Relaxed structures: MgZn4SSe4

Films of MgZn4SSe4 with (11-20) faces were cut to different thicknesses. Each has the bulk's composition, and bare surfaces. Indices refer to the conventional cell of the ordered crystal (R3m). The in-plane lattice was held at the bulk's, and all atoms relaxed.

The (11-20) surface of MgZn4SSe4 (R3m), 4.0 Å film, relaxed in PBEsol:
20
Lattice="16.516 0.0013 0 -0.9578 6.8201 0 0 0 14.9886" pbc="T T F"
Se 10.814 0.671 6.105
Se 4.12 1.247 6.351
Se 7.241 3.713 6.418
Se 0.155 5.571 6.364
S 13.686 3.196 6.614
Zn 12.888 1.145 7.124
Zn 6.272 1.636 7.222
Zn 2.311 6.021 7.231
Zn 15.792 3.563 7.289
Mg 9.359 2.229 7.475
Mg 8.881 5.639 7.514
Zn 16.27 0.153 7.7
Zn 2.79 2.611 7.757
Zn 5.793 5.046 7.766
Zn 12.409 4.555 7.864
S 13.207 6.606 8.375
Se 7.72 0.303 8.57
Se 0.633 2.161 8.624
Se 3.641 4.657 8.638
Se 10.336 4.081 8.883

The (11-20) surface of MgZn4SSe4 (R3m), 6.0 Å film, relaxed in PBEsol:
30
Lattice="16.516 0.0013 0 -0.9578 6.8201 0 0 0 16.9771" pbc="T T F"
Se 10.887 0.429 6.229
Se 3.84 1.648 6.346
Se 6.716 4.379 6.331
Se -0.045 5.775 6.356
S 13.692 3.04 6.522
Mg 9.153 4.914 6.696
Zn 6.081 2.17 6.922
Zn 2.208 6.267 6.937
Zn 13.085 0.904 6.982
Zn 15.834 3.576 6.951
Se 7.367 0.86 8.489
Mg 9.949 1.237 8.489
Se 0.586 2.233 8.489
Zn 3.036 2.524 8.489
Se 10.458 3.726 8.489
Zn 12.899 4.02 8.489
Se 3.486 4.95 8.489
Zn 5.957 5.247 8.489
S 13.267 6.385 8.489
Zn -0.905 6.643 8.489
Zn 13.085 0.904 9.995
Zn 15.834 3.576 10.027
Zn 2.208 6.267 10.04
Zn 6.081 2.17 10.055
Mg 9.153 4.914 10.281
S 13.692 3.04 10.455
Se 3.84 1.648 10.631
Se 6.716 4.379 10.646
Se -0.045 5.775 10.621
Se 10.887 0.429 10.748

The (11-20) surface of MgZn4SSe4 (R3m), 8.0 Å film, relaxed in PBEsol:
40
Lattice="16.516 0.0013 0 -0.9578 6.8201 0 0 0 18.9657" pbc="T T F"
Se 10.919 0.43 6.124
Se 3.822 1.646 6.308
Se 6.722 4.363 6.284
Se -0.034 5.755 6.314
S 13.682 3.044 6.582
Mg 9.116 4.99 6.806
Zn 6.025 2.203 7.004
Zn 2.172 6.304 7.025
Zn 13.039 0.922 7.081
Zn 15.807 3.611 7.067
Mg 9.854 1.331 8.243
Zn 5.884 5.312 8.335
Zn 15.563 6.704 8.342
Zn 2.964 2.586 8.36
Se 7.314 0.9 8.54
Zn 12.856 4.077 8.457
Se 3.452 4.985 8.548
S 13.246 6.421 8.543
Se 0.539 2.265 8.582
Se 10.421 3.776 8.569
Se 10.9 0.366 10.396
Se 3.931 1.575 10.417
S 13.725 3.011 10.423
Se 6.835 4.31 10.426
Se 0.06 5.675 10.383
Zn 13.334 0.667 10.509
Zn 6.363 1.902 10.63
Zn 16.041 3.294 10.624
Zn 2.485 5.996 10.605
Mg 9.375 4.741 10.723
Zn 16.286 0.201 11.899
Zn 2.651 2.894 11.941
Zn 12.56 4.332 11.885
Zn 5.546 5.613 11.961
Mg 9.595 1.58 12.16
S 13.204 6.454 12.384
Se 7.201 0.953 12.682
Se 0.445 2.345 12.651
Se 3.343 5.056 12.657
Se 10.44 3.84 12.841
